Relaxed structures: RbScO2

Biaxial strain was applied to RbScO2 in the (0001) plane. Positive strain is tensile. The atoms and the rest of the lattice relaxed, so that the only stress is the imposed one.

RbScO2 (P63/mmc), -1.5% biaxial strain in the (0001) plane, relaxed in PBE (VASP):
{"group": "P6_3/mmc", "cell": {"a": 3.236, "c": 12.946}, "sites": [["O", "4f", "1/3", "2/3", 0.0846], ["Rb", "2d", "1/3", "2/3", 0.75], ["Sc", "2a", 0, 0, 0]]}

RbScO2 (P63/mmc), -3% biaxial strain in the (0001) plane, relaxed in PBE (VASP):
{"group": "P6_3/mmc", "cell": {"a": 3.187, "c": 13.013}, "sites": [["O", "4f", "1/3", "2/3", 0.0853], ["Rb", "2d", "1/3", "2/3", 0.75], ["Sc", "2a", 0, 0, 0]]}

RbScO2 (P63/mmc), -4.5% biaxial strain in the (0001) plane, relaxed in PBE (VASP):
{"group": "P6_3/mmc", "cell": {"a": 3.137, "c": 13.078}, "sites": [["O", "4f", "1/3", "2/3", 0.0861], ["Rb", "2d", "1/3", "2/3", 0.75], ["Sc", "2a", 0, 0, 0]]}

RbScO2 (P63/mmc), -4.5% biaxial strain in the (0001) plane, other dimensions held, relaxed in PBE (VASP):
{"group": "P6_3/mmc", "cell": {"a": 3.137, "c": 12.88}, "sites": [["O", "4f", "1/3", "2/3", 0.0866], ["Rb", "2d", "1/3", "2/3", 0.75], ["Sc", "2a", 0, 0, 0]]}
